Relaxed structures: LaGaO3

In LaGaO3, one La atom in 8 was replaced by Sc, Pr or Eu. All runs used one cell of 40 atoms, in which the atoms and the lattice relaxed.

LaGaO3 (Pnma), relaxed in r2SCAN0:
{"group": "Pnma", "cell": {"a": 5.464, "b": 7.731, "c": 5.489}, "sites": [["Ga", "4a", 0, 0, 0], ["La", "4c", 0.019, 0.25, 0.4951], ["O", "4c", 0.008, 0.75, 0.0669], ["O", "8d", 0.2277, 0.5357, 0.7282]]}

Sc substituting for La in LaGaO3 (Pnma), 1 in 8, relaxed in PBEsol:
40
Lattice="-5.4904 0 -5.4489 5.4987 0 -5.4572 5.4946 -7.7389 -0.0041" pbc="T T T"
O 1.556 -3.563 -9.735
O -1.2 -0.371 -9.411
O 2.853 -5.798 -8.6
Ga 2.797 -3.84 -8.171
La 0.179 -1.935 -8.187
La 5.339 -5.824 -8.139
O 2.568 -1.935 -7.778
O 6.711 -7.439 -6.964
O 6.716 -4.268 -6.983
O 1.216 -4.169 -6.96
O 3.939 -7.496 -6.626
O 9.417 -7.39 -6.624
O 3.922 -4.219 -6.62
O 5.435 -1.935 -6.205
O -0.05 -1.935 -5.854
La 2.562 -5.808 -5.51
La 8.057 -5.8 -5.514
Ga 5.497 -3.826 -5.53
La 2.914 -1.935 -5.452
Ga 0.002 -3.852 -5.409
La -2.552 -1.935 -5.384
Ga 0.002 -0.017 -5.409
O 0.037 -5.781 -5.036
O 5.531 -5.828 -5.041
O -3.943 -0.306 -4.278
O 1.497 -3.464 -4.186
O 1.497 -0.405 -4.186
O 4.29 -3.498 -3.962
O -1.08 -3.407 -3.777
O -1.08 -0.463 -3.777
O 2.849 -5.81 -3.147
Sc 0.343 -1.935 -2.919
La 5.335 -5.784 -2.685
Ga 2.732 -3.852 -2.722
Ga -2.702 -0.03 -2.714
Ga 2.732 -0.017 -2.722
O 2.493 -1.935 -2.304
O 6.712 -7.341 -1.529
O 3.935 -4.113 -1.172
Ga -0.002 -0.044 -0.072

Sc substituting for La in LaGaO3 (Pnma), 1 in 8, relaxed in r2SCAN0:
40
Lattice="-5.4572 0 -5.4351 5.4695 0 -5.4474 5.4634 -7.7072 -0.0062" pbc="T T T"
O 1.52 -3.578 -9.688
O -1.218 -0.344 -9.413
O 2.826 -5.775 -8.552
Ga 2.782 -3.821 -8.154
La 0.144 -1.927 -8.156
La 5.348 -5.796 -8.133
O 2.562 -1.927 -7.793
O 6.702 -7.431 -6.922
O 6.705 -4.222 -6.944
O 1.239 -4.13 -6.916
O 3.947 -7.497 -6.641
O 9.39 -7.385 -6.638
O 3.926 -4.176 -6.632
O 5.435 -1.927 -6.154
O -0.023 -1.927 -5.808
La 2.589 -5.781 -5.492
La 8.053 -5.78 -5.498
Ga 5.467 -3.814 -5.518
La 2.87 -1.927 -5.455
Ga 0.003 -3.833 -5.399
La -2.579 -1.927 -5.38
Ga 0.003 -0.02 -5.399
O 0.014 -5.75 -5.055
O 5.478 -5.81 -5.061
O -3.949 -0.275 -4.24
O 1.464 -3.479 -4.15
O 1.464 -0.375 -4.15
O 4.239 -3.509 -3.978
O -1.104 -3.412 -3.797
O -1.104 -0.442 -3.797
O 2.82 -5.786 -3.111
Sc 0.334 -1.927 -2.919
La 5.342 -5.765 -2.692
Ga 2.719 -3.838 -2.716
Ga -2.688 -0.032 -2.706
Ga 2.719 -0.015 -2.716
O 2.498 -1.927 -2.333
O 6.699 -7.339 -1.503
O 3.94 -4.064 -1.2
Ga -0.003 -0.04 -0.071

Pr substituting for La in LaGaO3 (Pnma), 1 in 8, spin-polarized, relaxed in PBEsol:
40
Lattice="-5.4954 0 -5.4871 5.4985 0 -5.4902 5.497 -7.7637 -0.0015" pbc="T T T"
O 1.55 -3.576 -9.777
O -1.199 -0.316 -9.444
O 2.823 -5.822 -8.638
La 0.164 -1.941 -8.262
La 5.339 -5.823 -8.196
Ga 2.756 -3.877 -8.233
O 2.669 -1.941 -7.831
O 6.703 -7.458 -7.026
O 1.206 -4.187 -7.025
O 6.698 -4.185 -7.036
O 3.951 -7.467 -6.689
O 9.445 -7.451 -6.693
O 3.948 -4.195 -6.691
O -0.059 -1.941 -5.886
O 5.432 -1.941 -5.943
La 2.585 -5.822 -5.531
La 8.082 -5.823 -5.532
Ga 0.002 -3.879 -5.48
Ga 5.497 -3.877 -5.499
La 2.905 -1.941 -5.453
Ga 0.002 -0.003 -5.48
La -2.582 -1.941 -5.449
O 0.063 -5.821 -5.088
O 5.56 -5.824 -5.09
O 1.541 -3.568 -4.275
O -3.949 -0.306 -4.287
O 1.541 -0.314 -4.275
O 4.296 -3.566 -3.957
O -1.182 -3.553 -3.925
O -1.182 -0.329 -3.925
O 2.821 -5.823 -3.149
Pr 0.177 -1.941 -2.788
La 5.337 -5.823 -2.707
Ga 2.747 -3.876 -2.746
Ga -2.743 -0.005 -2.742
Ga 2.747 -0.006 -2.746
O 2.671 -1.941 -2.344
O 6.697 -7.46 -1.547
O 3.949 -4.179 -1.2
Ga -0.002 -0.005 -0.009

Eu substituting for La in LaGaO3 (Pnma), 1 in 8, spin-polarized, relaxed in PBEsol:
40
Lattice="-5.4884 0 -5.4724 5.5056 0 -5.4897 5.497 -7.762 -0.0087" pbc="T T T"
O 1.576 -3.576 -9.779
O -1.176 -0.314 -9.421
O 2.834 -5.821 -8.625
La 0.185 -1.94 -8.25
La 5.341 -5.816 -8.192
Ga 2.773 -3.872 -8.221
O 2.666 -1.94 -7.823
O 6.687 -4.161 -7.054
O 6.702 -7.456 -7.035
O 1.205 -4.186 -7.027
O 3.945 -7.475 -6.67
O 9.436 -7.439 -6.68
O 3.939 -4.204 -6.671
O 5.421 -1.94 -5.96
O -0.05 -1.94 -5.885
La 2.58 -5.821 -5.525
La 8.077 -5.822 -5.534
Ga 0.011 -3.875 -5.467
Ga 5.499 -3.871 -5.503
La 2.913 -1.94 -5.451
Ga 0.011 -0.006 -5.467
La -2.559 -1.94 -5.436
O 0.07 -5.821 -5.087
O 5.567 -5.821 -5.096
O 1.559 -3.573 -4.285
O -3.929 -0.305 -4.29
O 1.559 -0.308 -4.285
O 4.312 -3.567 -3.948
O -1.148 -3.54 -3.889
O -1.148 -0.341 -3.889
O 2.826 -5.822 -3.144
Eu 0.222 -1.94 -2.78
La 5.332 -5.827 -2.711
Ga 2.749 -3.874 -2.748
Ga -2.732 -0.009 -2.732
Ga 2.749 -0.007 -2.748
O 2.656 -1.94 -2.354
O 6.679 -7.482 -1.572
O 3.936 -4.168 -1.189
Ga -0.007 -0.01 -0.014
